Relaxed structures: V3Mo2Cr4

Hydrostatic pressure was applied to V3Mo2Cr4. The atoms and the lattice relaxed at each pressure.

V3Mo2Cr4 (P-3m1), relaxed in BEEF-vdW (VASP):
{"group": "P-3m1", "cell": {"a": 4.198, "c": 7.735}, "sites": [["Cr", "2c", 0, 0, 0.3386], ["Cr", "2d", "1/3", "2/3", 0.1114], ["Mo", "2d", "1/3", "2/3", 0.7801], ["V", "1a", 0, 0, 0], ["V", "2d", "1/3", "2/3", 0.4396]]}

V3Mo2Cr4 (P-3m1), at 5 GPa, relaxed in r2SCAN (VASP):
{"group": "P-3m1", "cell": {"a": 4.144, "c": 7.642}, "sites": [["Cr", "2c", 0, 0, 0.3393], ["Cr", "2d", "1/3", "2/3", 0.1115], ["Mo", "2d", "1/3", "2/3", 0.7804], ["V", "1a", 0, 0, 0], ["V", "2d", "1/3", "2/3", 0.439]]}

V3Mo2Cr4 (P-3m1), at 5 GPa, relaxed in PBEsol (GPAW):
{"group": "P-3m1", "cell": {"a": 4.125, "c": 7.594}, "sites": [["Cr", "2c", 0, 0, 0.3383], ["Cr", "2d", "1/3", "2/3", 0.1114], ["Mo", "2d", "1/3", "2/3", 0.7801], ["V", "1a", 0, 0, 0], ["V", "2d", "1/3", "2/3", 0.4401]]}

V3Mo2Cr4 (P-3m1), at 5 GPa, relaxed in BEEF-vdW (VASP):
{"group": "P-3m1", "cell": {"a": 4.169, "c": 7.683}, "sites": [["Cr", "2c", 0, 0, 0.3386], ["Cr", "2d", "1/3", "2/3", 0.1115], ["Mo", "2d", "1/3", "2/3", 0.78], ["V", "1a", 0, 0, 0], ["V", "2d", "1/3", "2/3", 0.4397]]}

V3Mo2Cr4 (P-3m1), at 10 GPa, relaxed in r2SCAN (VASP):
{"group": "P-3m1", "cell": {"a": 4.119, "c": 7.599}, "sites": [["Cr", "2c", 0, 0, 0.3393], ["Cr", "2d", "1/3", "2/3", 0.1115], ["Mo", "2d", "1/3", "2/3", 0.7803], ["V", "1a", 0, 0, 0], ["V", "2d", "1/3", "2/3", 0.4391]]}

V3Mo2Cr4 (P-3m1), at 10 GPa, relaxed in PBEsol (GPAW):
{"group": "P-3m1", "cell": {"a": 4.101, "c": 7.551}, "sites": [["Cr", "2c", 0, 0, 0.3383], ["Cr", "2d", "1/3", "2/3", 0.1115], ["Mo", "2d", "1/3", "2/3", 0.78], ["V", "1a", 0, 0, 0], ["V", "2d", "1/3", "2/3", 0.4402]]}

V3Mo2Cr4 (P-3m1), at 10 GPa, relaxed in BEEF-vdW (VASP):
{"group": "P-3m1", "cell": {"a": 4.142, "c": 7.635}, "sites": [["Cr", "2c", 0, 0, 0.3386], ["Cr", "2d", "1/3", "2/3", 0.1115], ["Mo", "2d", "1/3", "2/3", 0.7799], ["V", "1a", 0, 0, 0], ["V", "2d", "1/3", "2/3", 0.4398]]}

V3Mo2Cr4 (P-3m1), at 15 GPa, relaxed in r2SCAN (VASP):
{"group": "P-3m1", "cell": {"a": 4.096, "c": 7.559}, "sites": [["Cr", "2c", 0, 0, 0.3394], ["Cr", "2d", "1/3", "2/3", 0.1115], ["Mo", "2d", "1/3", "2/3", 0.7802], ["V", "1a", 0, 0, 0], ["V", "2d", "1/3", "2/3", 0.4393]]}

V3Mo2Cr4 (P-3m1), at 15 GPa, relaxed in PBEsol (GPAW):
{"group": "P-3m1", "cell": {"a": 4.078, "c": 7.51}, "sites": [["Cr", "2c", 0, 0, 0.3384], ["Cr", "2d", "1/3", "2/3", 0.1115], ["Mo", "2d", "1/3", "2/3", 0.78], ["V", "1a", 0, 0, 0], ["V", "2d", "1/3", "2/3", 0.4403]]}

V3Mo2Cr4 (P-3m1), at 15 GPa, relaxed in BEEF-vdW (VASP):
{"group": "P-3m1", "cell": {"a": 4.118, "c": 7.591}, "sites": [["Cr", "2c", 0, 0, 0.3387], ["Cr", "2d", "1/3", "2/3", 0.1115], ["Mo", "2d", "1/3", "2/3", 0.7799], ["V", "1a", 0, 0, 0], ["V", "2d", "1/3", "2/3", 0.4399]]}

V3Mo2Cr4 (P-3m1), at 20 GPa, relaxed in r2SCAN (VASP):
{"group": "P-3m1", "cell": {"a": 4.075, "c": 7.521}, "sites": [["Cr", "2c", 0, 0, 0.3394], ["Cr", "2d", "1/3", "2/3", 0.1115], ["Mo", "2d", "1/3", "2/3", 0.7801], ["V", "1a", 0, 0, 0], ["V", "2d", "1/3", "2/3", 0.4394]]}

V3Mo2Cr4 (P-3m1), at 20 GPa, relaxed in PBEsol (GPAW):
{"group": "P-3m1", "cell": {"a": 4.056, "c": 7.472}, "sites": [["Cr", "2c", 0, 0, 0.3384], ["Cr", "2d", "1/3", "2/3", 0.1115], ["Mo", "2d", "1/3", "2/3", 0.7799], ["V", "1a", 0, 0, 0], ["V", "2d", "1/3", "2/3", 0.4404]]}

V3Mo2Cr4 (P-3m1), at 20 GPa, relaxed in BEEF-vdW (VASP):
{"group": "P-3m1", "cell": {"a": 4.095, "c": 7.549}, "sites": [["Cr", "2c", 0, 0, 0.3387], ["Cr", "2d", "1/3", "2/3", 0.1115], ["Mo", "2d", "1/3", "2/3", 0.7798], ["V", "1a", 0, 0, 0], ["V", "2d", "1/3", "2/3", 0.44]]}
